Cubic Al4SbAs3 from first principles

Al4SbAs3 was modelled from AlAs (F-43m) by relaxing it anew from the rocksalt structure, then replacing 25% of the As by Sb in an ordered pattern.

Method
The geometry is from r2SCAN (our DFT code, 500 eV cutoff) under symmetry constraints. Values from the hybrid HSE06 (our DFT code), PBEsol (our DFT code) and the machine-learned potential PET-OMat-S follow a separate relaxation.

Computing times, on virtual CPUs of a shared AMD EPYC server
Method | k-points | One run
r2SCAN (our DFT code) | 7×7×7 | 28 s on 1 CPU
r2SCAN (VASP) | 7×7×7 | not given
PBEsol (our DFT code) | 7×7×7 | 14 s on 1 CPU
OFR2 (VASP) | 7×7×7 | not given
HSE06 (our DFT code) | 6×6×6 | 73 s on 4 CPUs
PET-OMat-S | n/a | under 1 s on 1 CPU
One run is the wall time to compute the 8-atom cell from scratch, at fixed geometry with those k-points, plus any analysis of its bands, orbitals and charges, which differs between methods.

A machine-learned potential finds that this structure, once disturbed, distorts and gains at least 42 meV per atom. HSE06 tends to make a metal's bands too wide and its moments too large, so a GGA is often nearer to measurement. The density of states is a broadened average over interpolated bands, and can be 20% or more from the value at the Fermi level itself.

Properties
Property | r2SCAN | HSE06 | PBEsol | PET-OMat-S
Formation energy (eV/atom) | −0.131 | −0.146 | −0.116 | −0.073
Volume per atom (Å³) | 19.64 | 19.49 | 19.42 | 20.15
Bulk modulus (GPa) | n/a | 85 | 81 | 73
Density of states within 0.4 eV of E_F (states/eV per atom) | 0.39 | 0.34 | 0.42 | n/a
Shear modulus (GPa) | n/a | n/a | 19 | 28
Debye temperature from elasticity (K) | n/a | n/a | 248 | 301

It has no band gap in r2SCAN, and the states at the Fermi level are mainly As p and Sb p. It has none in HSE06 either. RPA@r2SCAN in the program VASP has no result, as it didn't converge within the allowed steps.

Stability
At 0 K, PBEsol finds it unstable, with imaginary vibration at the zone centre (down to 39i cm⁻¹).

Structure
The crystal is cubic (Pm-3m). Its primitive cell in POSCAR format:
Al4SbAs3
1.0
5.3961 0 0
0 -5.3961 0
0 0 -5.3961
Al Sb As
4 1 3
Direct
0 0 0
0 0.5 0.5
0.5 0 0.5
0.5 0.5 0
0.5 0.5 0.5
0.5 0 0
0 0.5 0
0 0 0.5